Relaxed structures: Ba2BiNbO6

In Ba2BiNbO6 at 7.5 GPa, every Bi atom was replaced by Fe or La. Each began in the structure of Ba2BiNbO6, and the atoms and the lattice relaxed at 7.5 GPa within its symmetry.

Ba2FeNbO6 (P4/mmm), at 7.5 GPa, spin-polarized, relaxed in r2SCAN:
{"group": "P4/mmm", "cell": {"a": 3.985, "c": 8.102}, "sites": [["Ba", "2h", 0.5, 0.5, 0.2702], ["Fe", "1b", 0, 0, 0.5], ["Nb", "1a", 0, 0, 0], ["O", "2e", 0, 0.5, 0.5], ["O", "2f", 0, 0.5, 0], ["O", "2g", 0, 0, 0.2401]]}

Ba2FeNbO6 (P4/mmm), at 7.5 GPa, spin-polarized, relaxed in PBEsol (doubtful):
{"group": "P4/mmm", "cell": {"a": 3.952, "c": 7.842}, "sites": [["Ba", "2h", 0.5, 0.5, 0.2703], ["Fe", "1b", 0, 0, 0.5], ["Nb", "1a", 0, 0, 0], ["O", "2e", 0, 0.5, 0.5], ["O", "2f", 0, 0.5, 0], ["O", "2g", 0, 0, 0.249]]}

Ba2LaNbO6 (P4/mmm), at 7.5 GPa, relaxed in r2SCAN:
{"group": "P4/mmm", "cell": {"a": 4.288, "c": 8.588}, "sites": [["Ba", "2h", 0.5, 0.5, 0.2489], ["La", "1b", 0, 0, 0.5], ["Nb", "1a", 0, 0, 0], ["O", "2e", 0, 0.5, 0.5], ["O", "2f", 0, 0.5, 0], ["O", "2g", 0, 0, 0.2194]]}

Ba2LaNbO6 (P4/mmm), at 7.5 GPa, relaxed in PBEsol:
{"group": "P4/mmm", "cell": {"a": 4.251, "c": 8.534}, "sites": [["Ba", "2h", 0.5, 0.5, 0.2456], ["La", "1b", 0, 0, 0.5], ["Nb", "1a", 0, 0, 0], ["O", "2e", 0, 0.5, 0.5], ["O", "2f", 0, 0.5, 0], ["O", "2g", 0, 0, 0.2211]]}
